Relaxed structures: Pt3SSe5

In Pt3SSe5, one S atom in 4 was replaced by P, Cl or Sb. All runs used one cell of 36 atoms, in which the atoms and the lattice relaxed.

P substituting for S in Pt3SSe5 (P3m1), 1 in 4, relaxed in PBE+D3(BJ) (VASP):
{"group": "P3m1", "cell": {"a": 7.478, "c": 14.315}, "sites": [["P", "1a", 0, 0, 0.7549], ["Pt", "1b", "1/3", "2/3", 0.3345], ["Pt", "1b", "1/3", "2/3", 0.6755], ["Pt", "1b", "1/3", "2/3", 0.9923], ["Pt", "3d", 0.3328, 0.1664, 0.6756], ["Pt", "3d", 0.3332, 0.1666, 0.9941], ["Pt", "3d", 0.3333, 0.1667, 0.3346], ["S", "3d", 0.5009, 0.0018, 0.7545], ["Se", "1a", 0, 0, 0.0847], ["Se", "1a", 0, 0, 0.4251], ["Se", "1c", "2/3", "1/3", 0.2438], ["Se", "1c", "2/3", "1/3", 0.5782], ["Se", "1c", "2/3", "1/3", 0.9039], ["Se", "3d", 0.001, 0.5005, 0.0836], ["Se", "3d", 0.1643, 0.3286, 0.9025], ["Se", "3d", 0.1653, 0.3306, 0.5881], ["Se", "3d", 0.1666, 0.3332, 0.2441], ["Se", "3d", 0.5002, 0.0005, 0.4253]]}

Cl substituting for S in Pt3SSe5 (P3m1), 1 in 4, relaxed in PBE+D3(BJ) (VASP):
{"group": "P3m1", "cell": {"a": 7.491, "c": 14.475}, "sites": [["Cl", "1a", 0, 0, 0.7591], ["Pt", "1b", "1/3", "2/3", 0.0002], ["Pt", "1b", "1/3", "2/3", 0.3349], ["Pt", "1b", "1/3", "2/3", 0.6708], ["Pt", "3d", 0.3331, 0.1665, 0.3341], ["Pt", "3d", 0.3338, 0.1669, 0.9981], ["Pt", "3d", 0.3432, 0.1716, 0.6679], ["S", "3d", 0.5017, 0.0034, 0.7491], ["Se", "1a", 0, 0, 0.0873], ["Se", "1a", 0, 0, 0.4241], ["Se", "1c", "2/3", "1/3", 0.2446], ["Se", "1c", "2/3", "1/3", 0.5761], ["Se", "1c", "2/3", "1/3", 0.9083], ["Se", "3d", 0.1665, 0.333, 0.5825], ["Se", "3d", 0.167, 0.3339, 0.2451], ["Se", "3d", 0.1684, 0.3367, 0.9095], ["Se", "3d", 0.5007, 0.0015, 0.0878], ["Se", "3d", 0.5011, 0.0022, 0.4241]]}

Sb substituting for S in Pt3SSe5 (P3m1), 1 in 4, relaxed in PBE+D3(BJ) (VASP):
{"group": "P3m1", "cell": {"a": 7.512, "c": 14.5}, "sites": [["Pt", "1b", "1/3", "2/3", 0.3328], ["Pt", "1b", "1/3", "2/3", 0.6722], ["Pt", "1b", "1/3", "2/3", 0.9991], ["Pt", "3d", 0.3328, 0.1664, 0.3336], ["Pt", "3d", 0.3341, 0.167, 0.9985], ["Pt", "3d", 0.3435, 0.1718, 0.6693], ["S", "3d", 0.5028, 0.0055, 0.7484], ["Sb", "1a", 0, 0, 0.7674], ["Se", "1a", 0, 0, 0.0878], ["Se", "1a", 0, 0, 0.4229], ["Se", "1c", "2/3", "1/3", 0.2448], ["Se", "1c", "2/3", "1/3", 0.5648], ["Se", "1c", "2/3", "1/3", 0.9085], ["Se", "3d", 0.1654, 0.3308, 0.5861], ["Se", "3d", 0.1661, 0.3322, 0.9098], ["Se", "3d", 0.1664, 0.3327, 0.2448], ["Se", "3d", 0.5001, 0.0003, 0.4223], ["Se", "3d", 0.5007, 0.0013, 0.0871]]}
